Relaxed structures: Bi2Sb4S2Te7

One point defect at a time was put into Bi2Sb4S2Te7: Sb-on-S antisite (6-fold site); Sb vacancy (site 3 of 4); Te vacancy (site 3 of 7). The perfect cell has 45 atoms. Its lattice was held, and the atoms relaxed.

A neutral Sb-on-S antisite (6-fold site) in Bi2Sb4S2Te7 (P3m1), 45-atom cell, relaxed in r2SCAN+D3(BJ):
{"group": "P31m", "cell": {"a": 7.328, "c": 30.32}, "sites": [["Bi", "3c", 0, 0.6597, 0.7214], ["Bi", "3c", 0, 0.6663, 0.939], ["S", "2b", "1/3", "2/3", 0.6611], ["S", "3c", 0, 0.3338, 0.2203], ["Sb", "1a", 0, 0, 0.0751], ["Sb", "1a", 0, 0, 0.2613], ["Sb", "1a", 0, 0, 0.6607], ["Sb", "2b", "1/3", "2/3", 0.0749], ["Sb", "2b", "1/3", "2/3", 0.2611], ["Sb", "3c", 0, 0.3328, 0.3935], ["Sb", "3c", 0, 0.3332, 0.6043], ["Te", "1a", 0, 0, 0.4505], ["Te", "1a", 0, 0, 0.88], ["Te", "2b", "1/3", "2/3", 0.4504], ["Te", "2b", "1/3", "2/3", 0.8797], ["Te", "3c", 0, 0.3234, 0.781], ["Te", "3c", 0, 0.3331, 0.0087], ["Te", "3c", 0, 0.6665, 0.131], ["Te", "3c", 0, 0.667, 0.3262], ["Te", "3c", 0, 0.6777, 0.5471]]}

A neutral Sb-on-S antisite (6-fold site) in Bi2Sb4S2Te7 (P3m1), 45-atom cell, relaxed in rVV10:
{"group": "P31m", "cell": {"a": 7.5, "c": 30.059}, "sites": [["Bi", "3c", 0, 0.6588, 0.7231], ["Bi", "3c", 0, 0.666, 0.9377], ["S", "2b", "1/3", "2/3", 0.6617], ["S", "3c", 0, 0.3332, 0.2166], ["Sb", "1a", 0, 0, 0.0774], ["Sb", "1a", 0, 0, 0.259], ["Sb", "1a", 0, 0, 0.661], ["Sb", "2b", "1/3", "2/3", 0.0771], ["Sb", "2b", "1/3", "2/3", 0.2589], ["Sb", "3c", 0, 0.3328, 0.3952], ["Sb", "3c", 0, 0.3332, 0.6032], ["Te", "1a", 0, 0, 0.4534], ["Te", "1a", 0, 0, 0.8771], ["Te", "2b", "1/3", "2/3", 0.4531], ["Te", "2b", "1/3", "2/3", 0.8769], ["Te", "3c", 0, 0.324, 0.784], ["Te", "3c", 0, 0.3332, 0.0085], ["Te", "3c", 0, 0.6665, 0.1343], ["Te", "3c", 0, 0.6667, 0.3254], ["Te", "3c", 0, 0.6767, 0.5444]]}

A neutral Sb vacancy (site 3 of 4) in Bi2Sb4S2Te7 (P3m1), 45-atom cell, relaxed in r2SCAN+D3(BJ):
{"group": "P31m", "cell": {"a": 7.328, "c": 30.32}, "sites": [["Bi", "3c", 0, 0.6667, 0.719], ["Bi", "3c", 0, 0.6677, 0.9368], ["S", "1a", 0, 0, 0.6625], ["S", "2b", "1/3", "2/3", 0.6625], ["S", "3c", 0, 0.3984, 0.2179], ["Sb", "1a", 0, 0, 0.0719], ["Sb", "2b", "1/3", "2/3", 0.0736], ["Sb", "2b", "1/3", "2/3", 0.2581], ["Sb", "3c", 0, 0.3335, 0.608], ["Sb", "3c", 0, 0.3394, 0.3944], ["Te", "1a", 0, 0, 0.4513], ["Te", "1a", 0, 0, 0.8774], ["Te", "2b", "1/3", "2/3", 0.4533], ["Te", "2b", "1/3", "2/3", 0.8778], ["Te", "3c", 0, 0.3334, 0.778], ["Te", "3c", 0, 0.3359, 0.0065], ["Te", "3c", 0, 0.667, 0.5519], ["Te", "3c", 0, 0.675, 0.1289], ["Te", "3c", 0, 0.6764, 0.3342]]}

A neutral Sb vacancy (site 3 of 4) in Bi2Sb4S2Te7 (P3m1), 45-atom cell, relaxed in rVV10:
{"group": "P31m", "cell": {"a": 7.5, "c": 30.059}, "sites": [["Bi", "3c", 0, 0.6665, 0.7203], ["Bi", "3c", 0, 0.6676, 0.9368], ["S", "1a", 0, 0, 0.6625], ["S", "2b", "1/3", "2/3", 0.6627], ["S", "3c", 0, 0.3859, 0.2146], ["Sb", "1a", 0, 0, 0.077], ["Sb", "2b", "1/3", "2/3", 0.0778], ["Sb", "2b", "1/3", "2/3", 0.2561], ["Sb", "3c", 0, 0.3332, 0.606], ["Sb", "3c", 0, 0.3406, 0.3934], ["Te", "1a", 0, 0, 0.4524], ["Te", "1a", 0, 0, 0.8757], ["Te", "2b", "1/3", "2/3", 0.4538], ["Te", "2b", "1/3", "2/3", 0.8762], ["Te", "3c", 0, 0.3335, 0.7808], ["Te", "3c", 0, 0.3356, 0.008], ["Te", "3c", 0, 0.6674, 0.5485], ["Te", "3c", 0, 0.6746, 0.1346], ["Te", "3c", 0, 0.6751, 0.3305]]}

A neutral Te vacancy (site 3 of 7) in Bi2Sb4S2Te7 (P3m1), 45-atom cell, relaxed in r2SCAN+D3(BJ):
{"group": "P31m", "cell": {"a": 7.328, "c": 30.32}, "sites": [["Bi", "1a", 0, 0, 0.7198], ["Bi", "1a", 0, 0, 0.9462], ["Bi", "2b", "1/3", "2/3", 0.7196], ["Bi", "2b", "1/3", "2/3", 0.9397], ["S", "3c", 0, 0.3336, 0.6623], ["S", "3c", 0, 0.7028, 0.2137], ["Sb", "3c", 0, 0.3059, 0.2555], ["Sb", "3c", 0, 0.3137, 0.0782], ["Sb", "3c", 0, 0.6502, 0.3915], ["Sb", "3c", 0, 0.6659, 0.6084], ["Te", "1a", 0, 0, 0.32], ["Te", "1a", 0, 0, 0.552], ["Te", "2b", "1/3", "2/3", 0.1296], ["Te", "2b", "1/3", "2/3", 0.3264], ["Te", "2b", "1/3", "2/3", 0.5522], ["Te", "3c", 0, 0.3287, 0.8825], ["Te", "3c", 0, 0.3343, 0.4485], ["Te", "3c", 0, 0.6583, 0.0121], ["Te", "3c", 0, 0.6663, 0.7786]]}

A neutral Te vacancy (site 3 of 7) in Bi2Sb4S2Te7 (P3m1), 45-atom cell, relaxed in rVV10:
{"group": "P31m", "cell": {"a": 7.5, "c": 30.059}, "sites": [["Bi", "1a", 0, 0, 0.7213], ["Bi", "1a", 0, 0, 0.9438], ["Bi", "2b", "1/3", "2/3", 0.721], ["Bi", "2b", "1/3", "2/3", 0.9375], ["S", "3c", 0, 0.3328, 0.6625], ["S", "3c", 0, 0.6982, 0.2123], ["Sb", "3c", 0, 0.3098, 0.2545], ["Sb", "3c", 0, 0.3148, 0.0795], ["Sb", "3c", 0, 0.6517, 0.3937], ["Sb", "3c", 0, 0.6658, 0.6069], ["Te", "1a", 0, 0, 0.3205], ["Te", "1a", 0, 0, 0.5493], ["Te", "2b", "1/3", "2/3", 0.1323], ["Te", "2b", "1/3", "2/3", 0.3266], ["Te", "2b", "1/3", "2/3", 0.5492], ["Te", "3c", 0, 0.3284, 0.8787], ["Te", "3c", 0, 0.3329, 0.452], ["Te", "3c", 0, 0.6576, 0.0113], ["Te", "3c", 0, 0.6657, 0.7814]]}
